Relaxed structures: MgYAu2

In MgYAu2, one Mg atom in 8 was replaced by Li, Ag or Pb. All runs used one cell of 32 atoms, in which the atoms and the lattice relaxed.

MgYAu2 (P63/mmc), relaxed in r2SCAN+SOC:
{"group": "P6_3/mmc", "cell": {"a": 4.628, "c": 9.003}, "sites": [["Au", "4f", "1/3", "2/3", 0.0852], ["Mg", "2a", 0, 0, 0], ["Y", "2d", "1/3", "2/3", 0.75]]}

MgYAu2 (P63/mmc), relaxed in HSEsol:
{"group": "P6_3/mmc", "cell": {"a": 4.612, "c": 8.942}, "sites": [["Au", "4f", "1/3", "2/3", 0.0846], ["Mg", "2a", 0, 0, 0], ["Y", "2d", "1/3", "2/3", 0.75]]}

Li substituting for Mg in MgYAu2 (P63/mmc), 1 in 8, relaxed in r2SCAN:
{"group": "P-3m1", "cell": {"a": 9.252, "c": 9.037}, "sites": [["Au", "2d", "1/3", "2/3", 0.5833], ["Au", "2d", "1/3", "2/3", 0.9115], ["Au", "6i", 0.1654, 0.3308, 0.0834], ["Au", "6i", 0.1668, 0.3336, 0.414], ["Li", "1a", 0, 0, 0], ["Mg", "1b", 0, 0, 0.5], ["Mg", "3e", 0, 0.5, 0], ["Mg", "3f", 0, 0.5, 0.5], ["Y", "2d", "1/3", "2/3", 0.2482], ["Y", "6i", 0.1657, 0.3314, 0.75]]}

Li substituting for Mg in MgYAu2 (P63/mmc), 1 in 8, relaxed in PBEsol:
{"group": "P-3m1", "cell": {"a": 9.209, "c": 8.914}, "sites": [["Au", "2d", "1/3", "2/3", 0.0886], ["Au", "2d", "1/3", "2/3", 0.4165], ["Au", "6i", 0.1649, 0.3298, 0.9161], ["Au", "6i", 0.1669, 0.3337, 0.5862], ["Li", "1a", 0, 0, 0], ["Mg", "1b", 0, 0, 0.5], ["Mg", "3e", 0, 0.5, 0], ["Mg", "3f", 0, 0.5, 0.5], ["Y", "2d", "1/3", "2/3", 0.7522], ["Y", "6i", 0.1657, 0.3315, 0.25]]}

Li substituting for Mg in MgYAu2 (P63/mmc), 1 in 8, relaxed in r2SCAN+SOC:
{"group": "P-3m1", "cell": {"a": 9.233, "c": 9.002}, "sites": [["Au", "2d", "1/3", "2/3", 0.0885], ["Au", "2d", "1/3", "2/3", 0.4165], ["Au", "6i", 0.1656, 0.3311, 0.9164], ["Au", "6i", 0.1668, 0.3336, 0.5859], ["Li", "1a", 0, 0, 0], ["Mg", "1b", 0, 0, 0.5], ["Mg", "3e", 0, 0.5, 0], ["Mg", "3f", 0, 0.5, 0.5], ["Y", "2d", "1/3", "2/3", 0.7516], ["Y", "6i", 0.1656, 0.3311, 0.2499]]}

Li substituting for Mg in MgYAu2 (P63/mmc), 1 in 8, relaxed in HSEsol:
{"group": "P-3m1", "cell": {"a": 9.205, "c": 8.936}, "sites": [["Au", "2d", "1/3", "2/3", 0.5828], ["Au", "2d", "1/3", "2/3", 0.912], ["Au", "6i", 0.1652, 0.3304, 0.0834], ["Au", "6i", 0.1668, 0.3337, 0.4148], ["Li", "1a", 0, 0, 0], ["Mg", "1b", 0, 0, 0.5], ["Mg", "3e", 0, 0.5, 0], ["Mg", "3f", 0, 0.5, 0.5], ["Y", "2d", "1/3", "2/3", 0.2482], ["Y", "6i", 0.1656, 0.3312, 0.7498]]}

Li substituting for Mg in MgYAu2 (P63/mmc), 1 in 8, relaxed in HSE06:
{"group": "P-3m1", "cell": {"a": 9.285, "c": 9.039}, "sites": [["Au", "2d", "1/3", "2/3", 0.0882], ["Au", "2d", "1/3", "2/3", 0.4173], ["Au", "6i", 0.1653, 0.3305, 0.9165], ["Au", "6i", 0.1668, 0.3336, 0.5852], ["Li", "1a", 0, 0, 0], ["Mg", "1b", 0, 0, 0.5], ["Mg", "3e", 0, 0.5, 0], ["Mg", "3f", 0, 0.5, 0.5], ["Y", "2d", "1/3", "2/3", 0.7515], ["Y", "6i", 0.1656, 0.3313, 0.2503]]}

Ag substituting for Mg in MgYAu2 (P63/mmc), 1 in 8, relaxed in r2SCAN:
{"group": "P-3m1", "cell": {"a": 9.283, "c": 9.016}, "sites": [["Ag", "1a", 0, 0, 0], ["Au", "2d", "1/3", "2/3", 0.586], ["Au", "2d", "1/3", "2/3", 0.9108], ["Au", "6i", 0.1667, 0.3333, 0.4161], ["Au", "6i", 0.1699, 0.3398, 0.0868], ["Mg", "1b", 0, 0, 0.5], ["Mg", "3e", 0, 0.5, 0], ["Mg", "3f", 0, 0.5, 0.5], ["Y", "2d", "1/3", "2/3", 0.2505], ["Y", "6i", 0.164, 0.328, 0.7517]]}

Ag substituting for Mg in MgYAu2 (P63/mmc), 1 in 8, relaxed in PBEsol:
{"group": "P-3m1", "cell": {"a": 9.237, "c": 8.894}, "sites": [["Ag", "1a", 0, 0, 0], ["Au", "2d", "1/3", "2/3", 0.0885], ["Au", "2d", "1/3", "2/3", 0.4132], ["Au", "6i", 0.1668, 0.3335, 0.584], ["Au", "6i", 0.1693, 0.3386, 0.9131], ["Mg", "1b", 0, 0, 0.5], ["Mg", "3e", 0, 0.5, 0], ["Mg", "3f", 0, 0.5, 0.5], ["Y", "2d", "1/3", "2/3", 0.7498], ["Y", "6i", 0.1638, 0.3276, 0.2478]]}

Ag substituting for Mg in MgYAu2 (P63/mmc), 1 in 8, relaxed in r2SCAN+SOC:
{"group": "P-3m1", "cell": {"a": 9.264, "c": 8.982}, "sites": [["Ag", "1a", 0, 0, 0], ["Au", "2d", "1/3", "2/3", 0.0891], ["Au", "2d", "1/3", "2/3", 0.4136], ["Au", "6i", 0.1667, 0.3333, 0.5839], ["Au", "6i", 0.17, 0.3399, 0.9131], ["Mg", "1b", 0, 0, 0.5], ["Mg", "3e", 0, 0.5, 0], ["Mg", "3f", 0, 0.5, 0.5], ["Y", "2d", "1/3", "2/3", 0.7493], ["Y", "6i", 0.1639, 0.3279, 0.2482]]}

Ag substituting for Mg in MgYAu2 (P63/mmc), 1 in 8, relaxed in HSEsol:
{"group": "P-3m1", "cell": {"a": 9.235, "c": 8.913}, "sites": [["Ag", "1a", 0, 0, 0], ["Au", "2d", "1/3", "2/3", 0.586], ["Au", "2d", "1/3", "2/3", 0.9123], ["Au", "6i", 0.1668, 0.3335, 0.4168], ["Au", "6i", 0.1695, 0.3389, 0.0864], ["Mg", "1b", 0, 0, 0.5], ["Mg", "3e", 0, 0.5, 0], ["Mg", "3f", 0, 0.5, 0.5], ["Y", "2d", "1/3", "2/3", 0.2506], ["Y", "6i", 0.1638, 0.3276, 0.7519]]}

Ag substituting for Mg in MgYAu2 (P63/mmc), 1 in 8, relaxed in HSE06:
{"group": "P-3m1", "cell": {"a": 9.318, "c": 9.014}, "sites": [["Ag", "1a", 0, 0, 0], ["Au", "2d", "1/3", "2/3", 0.5859], ["Au", "2d", "1/3", "2/3", 0.9118], ["Au", "6i", 0.1667, 0.3334, 0.4168], ["Au", "6i", 0.1699, 0.3398, 0.0868], ["Mg", "1b", 0, 0, 0.5], ["Mg", "3e", 0, 0.5, 0], ["Mg", "3f", 0, 0.5, 0.5], ["Y", "2d", "1/3", "2/3", 0.2509], ["Y", "6i", 0.164, 0.3279, 0.7517]]}

Pb substituting for Mg in MgYAu2 (P63/mmc), 1 in 8, relaxed in r2SCAN:
{"group": "P-3m1", "cell": {"a": 9.338, "c": 9.014}, "sites": [["Au", "2d", "1/3", "2/3", 0.0869], ["Au", "2d", "1/3", "2/3", 0.4107], ["Au", "6i", 0.1665, 0.333, 0.581], ["Au", "6i", 0.1743, 0.3487, 0.9069], ["Mg", "1b", 0, 0, 0.5], ["Mg", "3e", 0, 0.5, 0], ["Mg", "3f", 0, 0.5, 0.5], ["Pb", "1a", 0, 0, 0], ["Y", "2d", "1/3", "2/3", 0.7462], ["Y", "6i", 0.1649, 0.3298, 0.2483]]}

Pb substituting for Mg in MgYAu2 (P63/mmc), 1 in 8, relaxed in PBEsol:
{"group": "P-3m1", "cell": {"a": 9.296, "c": 8.89}, "sites": [["Au", "2d", "1/3", "2/3", 0.0859], ["Au", "2d", "1/3", "2/3", 0.4102], ["Au", "6i", 0.1665, 0.333, 0.5814], ["Au", "6i", 0.1738, 0.3476, 0.9069], ["Mg", "1b", 0, 0, 0.5], ["Mg", "3e", 0, 0.5, 0], ["Mg", "3f", 0, 0.5, 0.5], ["Pb", "1a", 0, 0, 0], ["Y", "2d", "1/3", "2/3", 0.7461], ["Y", "6i", 0.1652, 0.3305, 0.2483]]}

Pb substituting for Mg in MgYAu2 (P63/mmc), 1 in 8, relaxed in r2SCAN+SOC:
{"group": "P-3m1", "cell": {"a": 9.316, "c": 8.984}, "sites": [["Au", "2d", "1/3", "2/3", 0.5898], ["Au", "2d", "1/3", "2/3", 0.9137], ["Au", "6i", 0.1665, 0.333, 0.419], ["Au", "6i", 0.1744, 0.3489, 0.093], ["Mg", "1b", 0, 0, 0.5], ["Mg", "3e", 0, 0.5, 0], ["Mg", "3f", 0, 0.5, 0.5], ["Pb", "1a", 0, 0, 0], ["Y", "2d", "1/3", "2/3", 0.2543], ["Y", "6i", 0.1649, 0.3298, 0.7518]]}

Pb substituting for Mg in MgYAu2 (P63/mmc), 1 in 8, relaxed in HSEsol:
{"group": "P-3m1", "cell": {"a": 9.28, "c": 8.915}, "sites": [["Au", "2d", "1/3", "2/3", 0.0856], ["Au", "2d", "1/3", "2/3", 0.4115], ["Au", "6i", 0.1665, 0.3331, 0.5813], ["Au", "6i", 0.1731, 0.3462, 0.9081], ["Mg", "1b", 0, 0, 0.5], ["Mg", "3e", 0, 0.5, 0], ["Mg", "3f", 0, 0.5, 0.5], ["Pb", "1a", 0, 0, 0], ["Y", "2d", "1/3", "2/3", 0.7472], ["Y", "6i", 0.1651, 0.3302, 0.2487]]}

Pb substituting for Mg in MgYAu2 (P63/mmc), 1 in 8, relaxed in HSE06:
{"group": "P-3m1", "cell": {"a": 9.363, "c": 9.014}, "sites": [["Au", "2d", "1/3", "2/3", 0.5885], ["Au", "2d", "1/3", "2/3", 0.9137], ["Au", "6i", 0.1666, 0.3331, 0.4188], ["Au", "6i", 0.1735, 0.347, 0.0923], ["Mg", "1b", 0, 0, 0.5], ["Mg", "3e", 0, 0.5, 0], ["Mg", "3f", 0, 0.5, 0.5], ["Pb", "1a", 0, 0, 0], ["Y", "2d", "1/3", "2/3", 0.2528], ["Y", "6i", 0.165, 0.3299, 0.7514]]}
